Relaxed structures: Y3Ag2

The outermost plane of Ag on both faces of a (100) film of Y3Ag2 was replaced by Li, Cu or Au. The film has 10 atoms in its cell. They relaxed, at the in-plane lattice that an earlier step gave it.

A (100) film of Y3Ag2, about 8 Å thick, relaxed in PBE (Quantum ESPRESSO):
10
Lattice="8.341 0 0 0 3.7649 0 0 0 19.9473" pbc="T T F"
Y 2.798 1.882 6.852
Ag 5.273 0 6.986
Y 8.261 0 7.766
Ag 3.154 0 9.087
Y 5.537 1.882 9.447
Y 1.367 1.882 10.5
Ag 7.325 0 10.861
Y 4.091 0 12.181
Ag 1.102 0 12.961
Y 6.968 1.882 13.096

A (100) film of Y3Ag2, about 8 Å thick, with Li for the outermost Ag, relaxed in PBE (Quantum ESPRESSO):
10
Lattice="8.341 0 0 0 3.7649 0 0 0 19.2247" pbc="T T F"
Li 5.355 0 6.147
Y 2.572 1.882 6.535
Y 8.265 0 7.575
Ag 3.239 0 8.641
Y 5.593 1.882 9.055
Y 1.423 1.882 10.17
Ag 7.409 0 10.584
Y 4.094 0 11.65
Y 6.742 1.882 12.69
Li 1.184 0 13.078

A (100) film of Y3Ag2, about 8 Å thick, with Cu for the outermost Ag, relaxed in PBE (Quantum ESPRESSO):
10
Lattice="8.341 0 0 0 3.7649 0 0 0 19.2247" pbc="T T F"
Y 2.943 1.882 6.495
Cu 5.227 0 6.872
Y 8.202 0 7.356
Ag 3.131 0 8.731
Y 5.52 1.882 9.064
Y 1.349 1.882 10.161
Ag 7.301 0 10.493
Y 4.032 0 11.869
Cu 1.057 0 12.353
Y 7.113 1.882 12.729

A (100) film of Y3Ag2, about 8 Å thick, with Au for the outermost Ag, relaxed in PBE (Quantum ESPRESSO):
10
Lattice="8.341 0 0 0 3.7649 0 0 0 19.2247" pbc="T T F"
Y 2.955 1.882 6.396
Au 5.288 0 6.75
Y 8.25 0 7.361
Ag 3.047 0 8.704
Y 5.483 1.882 9.048
Y 1.313 1.882 10.177
Ag 7.217 0 10.521
Y 4.08 0 11.864
Au 1.117 0 12.475
Y 7.125 1.882 12.828
